Relaxed structures: ZrSnO4

In ZrSnO4, every Sn atom was replaced by Si, Ge or Pb. Each began in the structure of ZrSnO4, and the atoms and the lattice relaxed within its symmetry.

ZrPbO4 (I-4m2), held on the lattice of ZrSnO4, relaxed in r2SCAN (VASP):
{"group": "I-4m2", "cell": {"a": 3.973, "c": 10.733}, "sites": [["O", "4e", 0, 0, 0.1973], ["O", "4f", 0, 0.5, 0.0453], ["Pb", "2c", 0, 0.5, 0.25], ["Zr", "2a", 0, 0, 0]]}

ZrPbO4 (I-4m2), held on the lattice of ZrSnO4, relaxed in PBEsol (Quantum ESPRESSO):
{"group": "I-4m2", "cell": {"a": 3.961, "c": 10.772}, "sites": [["O", "4e", 0, 0, 0.1958], ["O", "4f", 0, 0.5, 0.0461], ["Pb", "2c", 0, 0.5, 0.25], ["Zr", "2a", 0, 0, 0]]}
